Relaxed structures: HfZrS4

A uniaxial stress strained a sheet of HfZrS4 along a shortest lattice vector. Positive strain is tensile. The atoms and the rest of the lattice relaxed, so that the only stress is the imposed one.

A sheet of HfZrS4, relaxed in PBE (Quantum ESPRESSO):
6
Lattice="0 -6.3615 0 3.6747 0 0 0 0 15.9207" pbc="T T F"
S 0 -4.252 6.513
S 1.837 -1.049 6.515
Zr 1.837 -3.181 7.96
Hf 0 0 7.96
S 1.837 -5.313 9.406
S 0 -2.11 9.408

A sheet of HfZrS4, +1.2% uniaxial strain along a shortest lattice vector, relaxed in PBE (Quantum ESPRESSO):
6
Lattice="0 -6.347 0 3.7188 0 0 0 0 15.9207" pbc="T T F"
S 0 -4.236 6.521
S 1.859 -1.04 6.523
Zr 1.859 -3.174 7.96
Hf 0 0 7.96
S 1.859 -5.307 9.398
S 0 -2.111 9.399

A sheet of HfZrS4, +2.4% uniaxial strain along a shortest lattice vector, relaxed in PBE (Quantum ESPRESSO):
6
Lattice="0 -6.3322 0 3.7629 0 0 0 0 15.9207" pbc="T T F"
S 0 -4.22 6.53
S 1.881 -1.031 6.531
Zr 1.881 -3.166 7.96
Hf 0 0 7.96
S 1.881 -5.301 9.389
S 0 -2.113 9.391

A sheet of HfZrS4, +3.6% uniaxial strain along a shortest lattice vector, relaxed in PBE (Quantum ESPRESSO):
6
Lattice="0 -6.3174 0 3.807 0 0 0 0 15.9207" pbc="T T F"
S 0 -4.203 6.538
S 1.904 -1.023 6.54
Zr 1.904 -3.159 7.96
Hf 0 0 7.96
S 1.904 -5.294 9.381
S 0 -2.114 9.383

A sheet of HfZrS4, +3.6% uniaxial strain along a shortest lattice vector, other dimensions held, relaxed in PBE (Quantum ESPRESSO):
6
Lattice="0 -6.3616 0 3.807 0 0 0 0 15.9207" pbc="T T F"
S 0 -4.237 6.544
S 1.904 -1.034 6.546
Zr 1.904 -3.181 7.96
Hf 0 0 7.96
S 1.904 -5.328 9.375
S 0 -2.125 9.377
